Relaxed structures: AgTlTe2

In AgTlTe2, every Ag atom was replaced by Na or Au. Each began in the structure of AgTlTe2, and the atoms and the lattice relaxed within its symmetry.

NaTlTe2 (I-4m2), unstable to distortion according to a learned potential, relaxed in r2SCAN (our DFT code):
{"group": "I-4m2", "cell": {"a": 3.574, "c": 20.171}, "sites": [["Na", "2d", 0, 0.5, 0.75], ["Te", "4e", 0, 0, 0.3741], ["Tl", "2a", 0, 0, 0]]}

NaTlTe2 (I-4m2), unstable to distortion according to a learned potential, relaxed in PBEsol (VASP):
{"group": "I-4m2", "cell": {"a": 3.484, "c": 20.096}, "sites": [["Na", "2d", 0, 0.5, 0.75], ["Te", "4e", 0, 0, 0.376], ["Tl", "2a", 0, 0, 0]]}

AuTlTe2 (I-4m2), held on the lattice of AgTlTe2, relaxed in r2SCAN (our DFT code):
{"group": "I-4m2", "cell": {"a": 3.578, "c": 18.725}, "sites": [["Au", "2d", 0, 0.5, 0.75], ["Te", "4e", 0, 0, 0.3611], ["Tl", "2a", 0, 0, 0]]}

AuTlTe2 (I-4m2), held on the lattice of AgTlTe2, relaxed in PBEsol (VASP):
{"group": "I-4m2", "cell": {"a": 3.471, "c": 18.654}, "sites": [["Au", "2d", 0, 0.5, 0.75], ["Te", "4e", 0, 0, 0.3631], ["Tl", "2a", 0, 0, 0]]}
